TiSnSe (P3m1)

This crystal was built from TiSnS (P3m1; itself made from Ti2O by substitution) by replacing S by Se.

How was it computed?
The geometry is from PBEsol (our DFT code, 420 eV cutoff) under symmetry constraints. Single-point runs followed with r2SCAN (VASP). Values from the machine-learned potential MACE-MPA-0 follow a separate relaxation.

Computing times, on virtual CPUs of a shared Intel Xeon (Granite Rapids) server
Method | k-points | One run
PBEsol (our DFT code) | 14×14×7 | 43 s on 1 CPU
r2SCAN (VASP) | 14×14×7 | not given
MACE-MPA-0 | n/a | under 1 s on 1 CPU
One run is the wall time to compute the 3-atom cell from scratch, at fixed geometry with those k-points, plus any analysis of its bands, orbitals and charges, which differs between methods.

The density of states is a broadened average over interpolated bands, and can be 20% or more from the value at the Fermi level itself. The Fermi velocity is from interpolated bands, which at times puts it 10 to 20% too low.

Where are the atoms?
Trigonal, P3m1 (No. 156), with a = 3.342 Å, c = 6.304 Å
Se 1a (0, 0, 0.053)
Ti 1c (2/3, 1/3, 0.302)
Sn 1b (1/3, 2/3, 0.645)

What does the calculation predict?
Property | PBEsol | MACE-MPA-0 | r2SCAN
Formation energy (eV/atom) | −0.610 | −0.539 | n/a
Volume per atom (Å³) | 20.33 | 21.61 | n/a
Density of states at E_F (states/eV per atom) | 0.59 | n/a | 0.56
Highest phonon at Γ (cm⁻¹) | n/a | 234 | n/a
Mean Fermi velocity (10⁵ m/s) | 4.1 | n/a | 4.5

It has no band gap in PBEsol, and the states at the Fermi level are mainly Ti d.

What is known of its stability?
At 0 K, local-orbital PBE in the program CP2K finds no imaginary vibration at the zone centre, though MACE-MPA-0 finds almost no stiffness against one strain.